Relaxed structures: Ti2W3Ni

Hydrostatic pressure was applied to Ti2W3Ni. The atoms and the lattice relaxed at each pressure.

Ti2W3Ni (C2), unstable to distortion according to a learned potential, relaxed in PBEsol:
{"group": "C2", "cell": {"a": 5.175, "b": 7.974, "c": 5.053, "beta": 119.6}, "sites": [["Ni", "2a", 0, 0.6377, 0], ["Ti", "2b", 0, 0.1904, 0.5], ["Ti", "2b", 0, 0.5295, 0.5], ["W", "2a", 0, 0.3121, 0], ["W", "2a", 0, 0.972, 0], ["W", "2b", 0, 0.8582, 0.5]]}

Ti2W3Ni (C2), unstable to distortion according to a learned potential, relaxed in HSE06:
{"group": "C2", "cell": {"a": 5.278, "b": 8.038, "c": 5.014, "beta": 119.94}, "sites": [["Ni", "2a", 0, 0.6437, 0], ["Ti", "2b", 0, 0.1834, 0.5], ["Ti", "2b", 0, 0.5256, 0.5], ["W", "2a", 0, 0.3154, 0], ["W", "2a", 0, 0.9779, 0], ["W", "2b", 0, 0.854, 0.5]]}

Ti2W3Ni (C2), at 2 GPa, relaxed in r2SCAN:
{"group": "C2", "cell": {"a": 5.229, "b": 7.991, "c": 5.037, "beta": 119.61}, "sites": [["Ni", "2a", 0, 0.6426, 0], ["Ti", "2b", 0, 0.1853, 0.5], ["Ti", "2b", 0, 0.5264, 0.5], ["W", "2a", 0, 0.3157, 0], ["W", "2a", 0, 0.9762, 0], ["W", "2b", 0, 0.8537, 0.5]]}

Ti2W3Ni (C2), at 2 GPa, relaxed in PBEsol:
{"group": "C2", "cell": {"a": 5.159, "b": 7.946, "c": 5.035, "beta": 119.51}, "sites": [["Ni", "2a", 0, 0.6387, 0], ["Ti", "2b", 0, 0.1898, 0.5], ["Ti", "2b", 0, 0.5289, 0.5], ["W", "2a", 0, 0.3127, 0], ["W", "2a", 0, 0.9726, 0], ["W", "2b", 0, 0.8573, 0.5]]}

Ti2W3Ni (C2), at 2 GPa, relaxed in HSE06:
{"group": "C2", "cell": {"a": 5.259, "b": 8.013, "c": 4.998, "beta": 119.87}, "sites": [["Ni", "2a", 0, 0.6443, 0], ["Ti", "2b", 0, 0.1831, 0.5], ["Ti", "2b", 0, 0.5253, 0.5], ["W", "2a", 0, 0.3158, 0], ["W", "2a", 0, 0.9781, 0], ["W", "2b", 0, 0.8534, 0.5]]}

Ti2W3Ni (C2), at 4 GPa, relaxed in r2SCAN:
{"group": "C2", "cell": {"a": 5.212, "b": 7.966, "c": 5.019, "beta": 119.52}, "sites": [["Ni", "2a", 0, 0.6435, 0], ["Ti", "2b", 0, 0.1848, 0.5], ["Ti", "2b", 0, 0.5259, 0.5], ["W", "2a", 0, 0.3163, 0], ["W", "2a", 0, 0.9767, 0], ["W", "2b", 0, 0.8529, 0.5]]}

Ti2W3Ni (C2), at 4 GPa, relaxed in PBEsol:
{"group": "C2", "cell": {"a": 5.143, "b": 7.92, "c": 5.017, "beta": 119.4}, "sites": [["Ni", "2a", 0, 0.6397, 0], ["Ti", "2b", 0, 0.1891, 0.5], ["Ti", "2b", 0, 0.5283, 0.5], ["W", "2a", 0, 0.3133, 0], ["W", "2a", 0, 0.9733, 0], ["W", "2b", 0, 0.8563, 0.5]]}

Ti2W3Ni (C2), at 4 GPa, relaxed in HSE06:
{"group": "C2", "cell": {"a": 5.241, "b": 7.988, "c": 4.984, "beta": 119.79}, "sites": [["Ni", "2a", 0, 0.6447, 0], ["Ti", "2b", 0, 0.183, 0.5], ["Ti", "2b", 0, 0.5251, 0.5], ["W", "2a", 0, 0.316, 0], ["W", "2a", 0, 0.9782, 0], ["W", "2b", 0, 0.8529, 0.5]]}

Ti2W3Ni (C2), at 6 GPa, relaxed in r2SCAN:
{"group": "C2", "cell": {"a": 5.194, "b": 7.943, "c": 5.001, "beta": 119.4}, "sites": [["Ni", "2a", 0, 0.6446, 0], ["Ti", "2b", 0, 0.184, 0.5], ["Ti", "2b", 0, 0.5251, 0.5], ["W", "2a", 0, 0.317, 0], ["W", "2a", 0, 0.9775, 0], ["W", "2b", 0, 0.8518, 0.5]]}

Ti2W3Ni (C2), at 6 GPa, relaxed in PBEsol:
{"group": "C2", "cell": {"a": 5.13, "b": 7.895, "c": 5.001, "beta": 119.32}, "sites": [["Ni", "2a", 0, 0.6402, 0], ["Ti", "2b", 0, 0.1887, 0.5], ["Ti", "2b", 0, 0.528, 0.5], ["W", "2a", 0, 0.3137, 0], ["W", "2a", 0, 0.9737, 0], ["W", "2b", 0, 0.8557, 0.5]]}

Ti2W3Ni (C2), at 6 GPa, relaxed in HSE06:
{"group": "C2", "cell": {"a": 5.224, "b": 7.964, "c": 4.971, "beta": 119.75}, "sites": [["Ni", "2a", 0, 0.6451, 0], ["Ti", "2b", 0, 0.1828, 0.5], ["Ti", "2b", 0, 0.5249, 0.5], ["W", "2a", 0, 0.3163, 0], ["W", "2a", 0, 0.9784, 0], ["W", "2b", 0, 0.8525, 0.5]]}

Ti2W3Ni (C2), at 8 GPa, relaxed in r2SCAN:
{"group": "C2", "cell": {"a": 5.178, "b": 7.919, "c": 4.986, "beta": 119.32}, "sites": [["Ni", "2a", 0, 0.6453, 0], ["Ti", "2b", 0, 0.1836, 0.5], ["Ti", "2b", 0, 0.5247, 0.5], ["W", "2a", 0, 0.3174, 0], ["W", "2a", 0, 0.9778, 0], ["W", "2b", 0, 0.8511, 0.5]]}

Ti2W3Ni (C2), at 8 GPa, relaxed in PBEsol:
{"group": "C2", "cell": {"a": 5.113, "b": 7.878, "c": 4.974, "beta": 119.09}, "sites": [["Ni", "2a", 0, 0.6425, 0], ["Ti", "2b", 0, 0.187, 0.5], ["Ti", "2b", 0, 0.5264, 0.5], ["W", "2a", 0, 0.3153, 0], ["W", "2a", 0, 0.9754, 0], ["W", "2b", 0, 0.8535, 0.5]]}

Ti2W3Ni (C2), at 8 GPa, relaxed in HSE06:
{"group": "C2", "cell": {"a": 5.208, "b": 7.94, "c": 4.957, "beta": 119.68}, "sites": [["Ni", "2a", 0, 0.6457, 0], ["Ti", "2b", 0, 0.1825, 0.5], ["Ti", "2b", 0, 0.5246, 0.5], ["W", "2a", 0, 0.3167, 0], ["W", "2a", 0, 0.9787, 0], ["W", "2b", 0, 0.8519, 0.5]]}
